Relaxed structures: ScNbSi

Films of ScNbSi with (100) faces were cut to different thicknesses. Each has the bulk's composition, and bare surfaces. Indices refer to the conventional cell of the ordered crystal (I4/mmm). The in-plane lattice was held at the bulk's, and all atoms relaxed.

The (100) surface of ScNbSi (I4/mmm), 3.8 Å film, relaxed in r2SCAN:
12
Lattice="3.8747 0 0 0 14.7655 0 0 0 14.9158" pbc="T T F"
Nb 0 7.383 6.337
Sc 1.937 4.705 6.509
Sc 1.937 10.06 6.509
Nb 0 0 6.728
Si 1.937 1.895 6.796
Si 1.937 12.871 6.796
Si 0 5.488 8.12
Si 0 9.278 8.12
Nb 1.937 7.383 8.187
Sc 0 2.677 8.407
Sc 0 12.088 8.407
Nb 1.937 0 8.579

The (100) surface of ScNbSi (I4/mmm), 3.8 Å film, relaxed in PBEsol:
12
Lattice="3.8314 0 0 0 14.6599 0 0 0 14.9158" pbc="T T F"
Nb 0 7.33 6.452
Nb 0 0 6.593
Sc 1.916 4.722 6.555
Sc 1.916 9.938 6.555
Si 1.916 1.883 6.683
Si 1.916 12.777 6.683
Si 0 5.447 8.233
Si 0 9.213 8.233
Nb 1.916 7.33 8.323
Sc 0 2.608 8.361
Sc 0 12.052 8.361
Nb 1.916 0 8.464

The (100) surface of ScNbSi (I4/mmm), 5.7 Å film, relaxed in r2SCAN:
18
Lattice="3.8747 0 0 0 14.7655 0 0 0 16.8316" pbc="T T F"
Nb 0 0 6.371
Si 1.937 1.901 6.488
Si 1.937 12.864 6.488
Sc 1.937 4.822 6.598
Nb 0 7.383 6.582
Sc 1.937 9.943 6.598
Nb 1.937 0 8.416
Sc 0 2.594 8.416
Si 0 5.438 8.416
Nb 1.937 7.383 8.416
Si 0 9.328 8.416
Sc 0 12.171 8.416
Sc 1.937 4.822 10.233
Nb 0 7.383 10.25
Sc 1.937 9.943 10.233
Si 1.937 1.901 10.343
Si 1.937 12.864 10.343
Nb 0 0 10.461

The (100) surface of ScNbSi (I4/mmm), 5.7 Å film, relaxed in PBEsol:
18
Lattice="3.8314 0 0 0 14.6599 0 0 0 16.8316" pbc="T T F"
Nb 0 0 6.411
Si 1.916 1.901 6.508
Si 1.916 12.759 6.508
Sc 1.916 4.797 6.606
Nb 0 7.33 6.578
Sc 1.916 9.863 6.606
Nb 1.916 0 8.416
Sc 0 2.605 8.416
Si 0 5.401 8.416
Nb 1.916 7.33 8.416
Si 0 9.259 8.416
Sc 0 12.055 8.416
Sc 1.916 4.797 10.226
Sc 1.916 9.863 10.226
Si 1.916 1.901 10.324
Nb 0 7.33 10.254
Si 1.916 12.759 10.324
Nb 0 0 10.421

The (100) surface of ScNbSi (I4/mmm), 7.7 Å film, relaxed in r2SCAN:
24
Lattice="3.8747 0 0 0 14.7655 0 0 0 18.7473" pbc="T T F"
Nb 0 0 6.454
Nb 0 7.383 6.536
Si 1.937 1.898 6.571
Sc 1.937 4.755 6.597
Sc 1.937 10.011 6.597
Si 1.937 12.868 6.571
Nb 1.937 7.383 8.329
Nb 1.937 0 8.44
Si 0 5.427 8.358
Si 0 9.339 8.358
Sc 0 2.593 8.455
Sc 0 12.173 8.455
Sc 1.937 4.79 10.292
Nb 0 7.383 10.308
Sc 1.937 9.976 10.292
Nb 0 0 10.418
Si 1.937 1.956 10.39
Si 1.937 12.809 10.39
Nb 1.937 0 12.211
Sc 0 2.628 12.15
Si 0 5.485 12.176
Si 0 9.28 12.176
Sc 0 12.137 12.15
Nb 1.937 7.383 12.294

The (100) surface of ScNbSi (I4/mmm), 7.7 Å film, relaxed in PBEsol:
24
Lattice="3.8314 0 0 0 14.6599 0 0 0 18.7473" pbc="T T F"
Nb 0 0 6.443
Si 1.916 1.897 6.565
Sc 1.916 4.745 6.635
Nb 0 7.33 6.588
Sc 1.916 9.915 6.635
Si 1.916 12.763 6.565
Nb 1.916 0 8.411
Sc 0 2.591 8.436
Si 0 5.383 8.405
Nb 1.916 7.33 8.376
Si 0 9.276 8.405
Sc 0 12.069 8.436
Si 1.916 1.947 10.342
Sc 1.916 4.739 10.311
Nb 0 7.33 10.337
Sc 1.916 9.921 10.311
Si 1.916 12.713 10.342
Nb 0 0 10.371
Sc 0 2.585 12.112
Sc 0 12.075 12.112
Nb 1.916 0 12.159
Si 0 5.433 12.182
Si 0 9.227 12.182
Nb 1.916 7.33 12.304
